Relaxed structures: Cu4Al

Biaxial strain was applied to Cu4Al in the (001) plane. Positive strain is tensile. The atoms and the rest of the lattice relaxed, so that the only stress is the imposed one.

Cu4Al (P213), relaxed in PBEsol (VASP):
{"group": "P2_13", "cell": {"a": 6.232}, "sites": [["Al", "4a", 0.19, 0.81, 0.31], ["Cu", "4a", 0.0589, 0.0589, 0.0589], ["Cu", "12b", 0.0492, 0.8747, 0.7028]]}

Cu4Al (P213), relaxed in vdW-DF3-opt2 (Quantum ESPRESSO):
{"group": "P2_13", "cell": {"a": 6.252}, "sites": [["Al", "4a", 0.1902, 0.8098, 0.3098], ["Cu", "4a", 0.0589, 0.0589, 0.0589], ["Cu", "12b", 0.0488, 0.8744, 0.7027]]}

Cu4Al (P213), +1% biaxial strain in the (001) plane, relaxed in r2SCAN (VASP):
{"group": "P2_12_12_1", "cell": {"a": 6.174, "b": 6.314, "c": 6.314}, "sites": [["Al", "4a", 0.0603, 0.0597, 0.0604], ["Cu", "4a", 0.0476, 0.8772, 0.7005], ["Cu", "4a", 0.1242, 0.2017, 0.4521], ["Cu", "4a", 0.1915, 0.8086, 0.3077], ["Cu", "4a", 0.2008, 0.451, 0.1255]]}

Cu4Al (P213), +1% biaxial strain in the (001) plane, relaxed in PBEsol (VASP):
{"group": "P2_12_12_1", "cell": {"a": 6.157, "b": 6.294, "c": 6.294}, "sites": [["Al", "4a", 0.06, 0.0597, 0.0601], ["Cu", "4a", 0.0471, 0.877, 0.7001], ["Cu", "4a", 0.1244, 0.2014, 0.4532], ["Cu", "4a", 0.191, 0.8092, 0.3082], ["Cu", "4a", 0.2006, 0.452, 0.1266]]}

Cu4Al (P213), +2% biaxial strain in the (001) plane, relaxed in r2SCAN (VASP):
{"group": "P2_12_12_1", "cell": {"a": 6.099, "b": 6.377, "c": 6.377}, "sites": [["Al", "4a", 0.06, 0.0596, 0.0606], ["Cu", "4a", 0.0478, 0.878, 0.6996], ["Cu", "4a", 0.1241, 0.2025, 0.4534], ["Cu", "4a", 0.1915, 0.8096, 0.3072], ["Cu", "4a", 0.2005, 0.4511, 0.1276]]}

Cu4Al (P213), +2% biaxial strain in the (001) plane, relaxed in PBEsol (VASP):
{"group": "P2_12_12_1", "cell": {"a": 6.083, "b": 6.356, "c": 6.356}, "sites": [["Al", "4a", 0.0598, 0.0595, 0.0604], ["Cu", "4a", 0.0471, 0.8785, 0.6996], ["Cu", "4a", 0.1242, 0.2022, 0.4538], ["Cu", "4a", 0.1913, 0.8097, 0.3073], ["Cu", "4a", 0.2003, 0.4512, 0.1281]]}

Cu4Al (P213), +3% biaxial strain in the (001) plane, relaxed in r2SCAN (VASP):
{"group": "P2_12_12_1", "cell": {"a": 6.024, "b": 6.439, "c": 6.439}, "sites": [["Al", "4a", 0.0594, 0.0593, 0.061], ["Cu", "4a", 0.0477, 0.8798, 0.6988], ["Cu", "4a", 0.1244, 0.2034, 0.454], ["Cu", "4a", 0.192, 0.8103, 0.3065], ["Cu", "4a", 0.1999, 0.4501, 0.1293]]}

Cu4Al (P213), +3% biaxial strain in the (001) plane, relaxed in PBEsol (VASP):
{"group": "P2_12_12_1", "cell": {"a": 6.007, "b": 6.419, "c": 6.419}, "sites": [["Al", "4a", 0.0594, 0.0592, 0.0608], ["Cu", "4a", 0.0472, 0.88, 0.699], ["Cu", "4a", 0.124, 0.2031, 0.4547], ["Cu", "4a", 0.1917, 0.8102, 0.3065], ["Cu", "4a", 0.2, 0.4504, 0.1297]]}

Cu4Al (P213), +3% biaxial strain in the (001) plane, relaxed in vdW-DF3-opt2 (Quantum ESPRESSO):
{"group": "P2_12_12_1", "cell": {"a": 6.02, "b": 6.439, "c": 6.439}, "sites": [["Al", "4a", 0.0595, 0.0588, 0.0607], ["Cu", "4a", 0.0476, 0.8802, 0.6995], ["Cu", "4a", 0.1236, 0.2037, 0.4551], ["Cu", "4a", 0.1915, 0.81, 0.3067], ["Cu", "4a", 0.2004, 0.4504, 0.1295]]}

Cu4Al (P213), +3% biaxial strain in the (001) plane, other dimensions held, relaxed in r2SCAN (VASP):
{"group": "P2_12_12_1", "cell": {"a": 6.252, "b": 6.439, "c": 6.439}, "sites": [["Al", "4a", 0.0599, 0.0595, 0.0602], ["Cu", "4a", 0.0488, 0.8768, 0.6994], ["Cu", "4a", 0.1238, 0.2014, 0.4527], ["Cu", "4a", 0.1919, 0.8086, 0.3071], ["Cu", "4a", 0.2001, 0.4511, 0.1264]]}

Cu4Al (P213), +3% biaxial strain in the (001) plane, other dimensions held, relaxed in PBEsol (VASP):
{"group": "P2_12_12_1", "cell": {"a": 6.232, "b": 6.419, "c": 6.419}, "sites": [["Al", "4a", 0.0599, 0.0595, 0.0598], ["Cu", "4a", 0.0475, 0.8776, 0.6995], ["Cu", "4a", 0.124, 0.2012, 0.4531], ["Cu", "4a", 0.1913, 0.8089, 0.3072], ["Cu", "4a", 0.2, 0.4513, 0.127]]}
